Computed properties of Ni3WO6 (R3)

This crystal was modelled from Ni3TeO6 (R3) by replacing Te by W.

We optimised the atoms and lattice with plane-wave PBEsol in VASP, keeping the symmetry. For comparison we relaxed it with the machine-learned potential PET-OMat-S.

Computing times, on virtual CPUs of a shared server
Method | k-points | One run
PBEsol (VASP) | 6×6×6 | 4.2 min on 4 CPUs
PET-OMat-S | n/a | under 1 s on 1 CPU
One run is the wall time to compute the 10-atom cell from scratch, at fixed geometry with those k-points, plus any analysis of its bands, orbitals and charges, which differs between methods.

Spin-orbit coupling is left out of the properties listed below, though the crystal holds W. In PBEsol, the valence edge lies off the points of symmetry and was only roughly located, which at times puts the hole mass 10% or more off. Bulk Ni3WO6 was computed with one antiparallel order, which can lower its symmetry. At its relaxed geometry under PBEsol, the parallel order ends about 55 meV per magnetic atom higher, and no other order was tried.

Trigonal, R3 (No. 146, hexagonal axes), with a = 4.968 Å, c = 13.887 Å
O 9b (0.3297, 0.3166, 0.1113), 9b (0.0303, 0.3585, 0.2809)
Ni 3a (0, 0, 0.0144), 3a (0, 0, 0.2132), 3a (0, 0, 0.5170)
W 3a (0, 0, 0.7103)

Ni has 6 O at 1.95 to 2.14 Å; W has 6 O at 1.89 to 2.02 Å.

Property | Method and value
Band gap (eV) | PBEsol gives 0.45
Formation energy (eV/atom) | PBEsol gives −1.282
Spin moment per atom (μB) | PBEsol gives 0.20
Volume per atom (Å³) | PBEsol gives 9.89, PET-OMat-S gives 10.70
Bulk modulus (GPa) | PET-OMat-S gives 162
Harmonic-mean hole mass (m_e) | PBEsol gives 1.98

In PBEsol the valence edge is mainly Ni d and O p; the conduction edge is mainly Ni d and W d. Local-orbital PBE in the program CP2K disagrees on the band gap, giving 0.78 eV.

At 0 K, PET-OMat-S finds no imaginary vibration in a supercell of 80 atoms.